Relaxed structures: KZnF3

In KZnF3, a fraction x of the K atoms was replaced by Na. Every composition used one cell of 10 atoms with 2 of these sites, and the atoms and the lattice relaxed.

KZnF3 (Pm-3m), relaxed in PBE (VASP):
{"group": "Pm-3m", "cell": {"a": 4.132}, "sites": [["F", "3c", 0, 0.5, 0.5], ["K", "1a", 0, 0, 0], ["Zn", "1b", 0.5, 0.5, 0.5]]}

KZnF3 (Pm-3m), relaxed in SCAN (GPAW):
{"group": "Pm-3m", "cell": {"a": 4.031}, "sites": [["F", "3c", 0, 0.5, 0.5], ["K", "1a", 0, 0, 0], ["Zn", "1b", 0.5, 0.5, 0.5]]}

KZnF3 (Pm-3m), relaxed in vdW-DF-C09 (SIESTA):
{"group": "Pm-3m", "cell": {"a": 4.061}, "sites": [["F", "3c", 0, 0.5, 0.5], ["K", "1a", 0, 0, 0], ["Zn", "1b", 0.5, 0.5, 0.5]]}

KNaZn2F6 (Fm-3m), unstable to distortion according to a learned potential, relaxed in SCAN (GPAW):
{"group": "Fm-3m", "cell": {"a": 8.012}, "sites": [["F", "24d", 0, 0.25, 0.25], ["K", "4b", 0, 0, 0.5], ["Na", "4a", 0, 0, 0], ["Zn", "8c", 0.25, 0.25, 0.25]]}

KNaZn2F6 (Fm-3m), unstable to distortion according to a learned potential, relaxed in vdW-DF-C09 (SIESTA):
{"group": "Fm-3m", "cell": {"a": 8.068}, "sites": [["F", "24d", 0, 0.25, 0.25], ["K", "4b", 0, 0, 0.5], ["Na", "4a", 0, 0, 0], ["Zn", "8c", 0.25, 0.25, 0.25]]}

NaZnF3 (Pm-3m), relaxed in PBE (VASP):
{"group": "Pm-3m", "cell": {"a": 4.058}, "sites": [["F", "3c", 0, 0.5, 0.5], ["Na", "1a", 0, 0, 0], ["Zn", "1b", 0.5, 0.5, 0.5]]}

NaZnF3 (Pm-3m), relaxed in SCAN (GPAW):
{"group": "Pm-3m", "cell": {"a": 3.975}, "sites": [["F", "3c", 0, 0.5, 0.5], ["Na", "1a", 0, 0, 0], ["Zn", "1b", 0.5, 0.5, 0.5]]}
